Relaxed structures: TiMoS4

In TiMoS4 at 6 GPa, every S atom was replaced by Se or Te. Each began in the structure of TiMoS4, and the atoms and the lattice relaxed at 6 GPa within its symmetry.

TiMoS4 (P-6m2), at 6 GPa, relaxed in rev-vdW-DF2 (Quantum ESPRESSO):
{"group": "P-6m2", "cell": {"a": 3.184, "c": 11.42}, "sites": [["Mo", "1c", "1/3", "2/3", 0], ["S", "2g", 0, 0, 0.1355], ["S", "2h", "1/3", "2/3", 0.3666], ["Ti", "1b", 0, 0, 0.5]]}

TiMoSe4 (P-6m2), at 6 GPa, relaxed in rev-vdW-DF2 (Quantum ESPRESSO):
{"group": "P-6m2", "cell": {"a": 3.312, "c": 12.068}, "sites": [["Mo", "1c", "1/3", "2/3", 0], ["Se", "2g", 0, 0, 0.1368], ["Se", "2h", "1/3", "2/3", 0.3647], ["Ti", "1b", 0, 0, 0.5]]}

TiMoTe4 (P-6m2), at 6 GPa, relaxed in rev-vdW-DF2 (Quantum ESPRESSO):
{"group": "P-6m2", "cell": {"a": 3.527, "c": 13.096}, "sites": [["Mo", "1c", "1/3", "2/3", 0], ["Te", "2g", 0, 0, 0.1374], ["Te", "2h", "1/3", "2/3", 0.362], ["Ti", "1b", 0, 0, 0.5]]}
